Relaxed structures: SrSnF6

In SrSnF6, every Sn atom was replaced by Zr or Pb. Each began in the structure of SrSnF6, and the atoms and the lattice relaxed within its symmetry.

SrSnF6 (P312), relaxed in MS0 (VASP):
{"group": "P312", "cell": {"a": 5.485, "c": 5.338}, "sites": [["F", "6l", 0.0472, 0.3707, 0.2804], ["Sn", "1d", "1/3", "2/3", 0.5], ["Sr", "1a", 0, 0, 0]]}

SrSnF6 (P312), relaxed in rev-vdW-DF2 (CP2K):
{"group": "P312", "cell": {"a": 5.51, "c": 5.372}, "sites": [["F", "6l", 0.0422, 0.371, 0.2771], ["Sn", "1d", "1/3", "2/3", 0.5], ["Sr", "1a", 0, 0, 0]]}

SrZrF6 (P312), relaxed in PBEsol (our DFT code):
{"group": "P312", "cell": {"a": 5.655, "c": 5.332}, "sites": [["F", "6l", 0.0646, 0.3653, 0.276], ["Sr", "1a", 0, 0, 0], ["Zr", "1d", "1/3", "2/3", 0.5]]}

SrZrF6 (P312), relaxed in MS0 (VASP):
{"group": "P312", "cell": {"a": 5.636, "c": 5.401}, "sites": [["F", "6l", 0.0606, 0.3653, 0.2777], ["Sr", "1a", 0, 0, 0], ["Zr", "1d", "1/3", "2/3", 0.5]]}

SrZrF6 (P312), relaxed in rev-vdW-DF2 (CP2K):
{"group": "P312", "cell": {"a": 5.645, "c": 5.415}, "sites": [["F", "6l", 0.0567, 0.3664, 0.2766], ["Sr", "1a", 0, 0, 0], ["Zr", "1d", "1/3", "2/3", 0.5]]}

SrPbF6 (P312), relaxed in PBEsol (our DFT code) (doubtful: two programs disagree under PBEsol):
{"group": "P312", "cell": {"a": 5.609, "c": 5.415}, "sites": [["F", "6l", 0.044, 0.3602, 0.2714], ["Pb", "1d", "1/3", "2/3", 0.5], ["Sr", "1a", 0, 0, 0]]}

SrPbF6 (P312), relaxed in MS0 (VASP):
{"group": "P312", "cell": {"a": 5.557, "c": 5.507}, "sites": [["F", "6l", 0.0375, 0.3607, 0.2731], ["Pb", "1d", "1/3", "2/3", 0.5], ["Sr", "1a", 0, 0, 0]]}

SrPbF6 (P312), relaxed in rev-vdW-DF2 (CP2K):
{"group": "P312", "cell": {"a": 5.507, "c": 5.619}, "sites": [["F", "6l", 0.0278, 0.3574, 0.2746], ["Pb", "1d", "1/3", "2/3", 0.5], ["Sr", "1a", 0, 0, 0]]}

SrPbF6 (P312), held on the lattice of SrSnF6, relaxed in r2SCAN (our DFT code):
{"group": "P312", "cell": {"a": 5.453, "c": 5.32}, "sites": [["F", "6l", 0.0249, 0.363, 0.2709], ["Pb", "1d", "1/3", "2/3", 0.5], ["Sr", "1a", 0, 0, 0]]}

SrPbF6 (P312), held on the lattice of SrSnF6, relaxed in PBEsol (our DFT code):
{"group": "P312", "cell": {"a": 5.511, "c": 5.27}, "sites": [["F", "6l", 0.0292, 0.3617, 0.269], ["Pb", "1d", "1/3", "2/3", 0.5], ["Sr", "1a", 0, 0, 0]]}

SrPbF6 (P312), held on the lattice of SrSnF6, relaxed in MS0 (VASP):
{"group": "P312", "cell": {"a": 5.485, "c": 5.338}, "sites": [["F", "6l", 0.0247, 0.3627, 0.27], ["Pb", "1d", "1/3", "2/3", 0.5], ["Sr", "1a", 0, 0, 0]]}

SrPbF6 (P312), held on the lattice of SrSnF6, relaxed in rev-vdW-DF2 (CP2K):
{"group": "P312", "cell": {"a": 5.509, "c": 5.372}, "sites": [["F", "6l", 0.0188, 0.3607, 0.271], ["Pb", "1d", "1/3", "2/3", 0.5], ["Sr", "1a", 0, 0, 0]]}
